Relaxed structures: NaSe

In NaSe, every Se atom was replaced by O or Te. Each began in the structure of NaSe, and the atoms and the lattice relaxed within its symmetry.

NaSe (P63/mmc), relaxed in r2SCAN (VASP):
{"group": "P6_3/mmc", "cell": {"a": 4.652, "c": 10.754}, "sites": [["Na", "2a", 0, 0, 0], ["Na", "2c", "1/3", "2/3", 0.25], ["Se", "4f", "1/3", "2/3", 0.6364]]}

NaSe (P63/mmc), relaxed in PBEsol (VASP):
{"group": "P6_3/mmc", "cell": {"a": 4.663, "c": 10.545}, "sites": [["Na", "2a", 0, 0, 0], ["Na", "2c", "1/3", "2/3", 0.25], ["Se", "4f", "1/3", "2/3", 0.6335]]}

NaSe (P63/mmc), relaxed in vdW-DF3-opt1 (Quantum ESPRESSO):
{"group": "P6_3/mmc", "cell": {"a": 4.638, "c": 10.58}, "sites": [["Na", "2a", 0, 0, 0], ["Na", "2c", "1/3", "2/3", 0.25], ["Se", "4f", "1/3", "2/3", 0.6342]]}

NaO (P63/mmc), relaxed in r2SCAN (VASP):
{"group": "P6_3/mmc", "cell": {"a": 3.673, "c": 8.306}, "sites": [["Na", "2a", 0, 0, 0], ["Na", "2c", "1/3", "2/3", 0.25], ["O", "4f", "1/3", "2/3", 0.6562]]}

NaO (P63/mmc), relaxed in vdW-DF3-opt1 (Quantum ESPRESSO):
{"group": "P6_3/mmc", "cell": {"a": 3.707, "c": 8.303}, "sites": [["Na", "2a", 0, 0, 0], ["Na", "2c", "1/3", "2/3", 0.25], ["O", "4f", "1/3", "2/3", 0.6561]]}

NaTe (P63/mmc), relaxed in r2SCAN (VASP):
{"group": "P6_3/mmc", "cell": {"a": 5.007, "c": 11.807}, "sites": [["Na", "2a", 0, 0, 0], ["Na", "2c", "1/3", "2/3", 0.25], ["Te", "4f", "1/3", "2/3", 0.63]]}

NaTe (P63/mmc), relaxed in PBEsol (VASP):
{"group": "P6_3/mmc", "cell": {"a": 5.0, "c": 11.505}, "sites": [["Na", "2a", 0, 0, 0], ["Na", "2c", "1/3", "2/3", 0.25], ["Te", "4f", "1/3", "2/3", 0.6265]]}

NaTe (P63/mmc), relaxed in vdW-DF3-opt1 (Quantum ESPRESSO):
{"group": "P6_3/mmc", "cell": {"a": 4.979, "c": 11.604}, "sites": [["Na", "2a", 0, 0, 0], ["Na", "2c", "1/3", "2/3", 0.25], ["Te", "4f", "1/3", "2/3", 0.6273]]}

NaTe (P63/mmc), relaxed in HSE06 (VASP):
{"group": "P6_3/mmc", "cell": {"a": 5.038, "c": 11.774}, "sites": [["Na", "2a", 0, 0, 0], ["Na", "2c", "1/3", "2/3", 0.25], ["Te", "4f", "1/3", "2/3", 0.6308]]}

NaTe (P63/mmc), held on the lattice of NaSe, relaxed in r2SCAN (VASP):
{"group": "P6_3/mmc", "cell": {"a": 4.652, "c": 10.752}, "sites": [["Na", "2a", 0, 0, 0], ["Na", "2c", "1/3", "2/3", 0.25], ["Te", "4f", "1/3", "2/3", 0.6214]]}

NaTe (P63/mmc), held on the lattice of NaSe, relaxed in PBEsol (VASP):
{"group": "P6_3/mmc", "cell": {"a": 4.663, "c": 10.545}, "sites": [["Na", "2a", 0, 0, 0], ["Na", "2c", "1/3", "2/3", 0.25], ["Te", "4f", "1/3", "2/3", 0.6184]]}

NaTe (P63/mmc), held on the lattice of NaSe, relaxed in vdW-DF3-opt1 (Quantum ESPRESSO):
{"group": "P6_3/mmc", "cell": {"a": 4.638, "c": 10.58}, "sites": [["Na", "2a", 0, 0, 0], ["Na", "2c", "1/3", "2/3", 0.25], ["Te", "4f", "1/3", "2/3", 0.619]]}

NaTe (P63/mmc), held on the lattice of NaSe, relaxed in HSE06 (VASP):
{"group": "P6_3/mmc", "cell": {"a": 4.686, "c": 10.798}, "sites": [["Na", "2a", 0, 0, 0], ["Na", "2c", "1/3", "2/3", 0.25], ["Te", "4f", "1/3", "2/3", 0.6224]]}
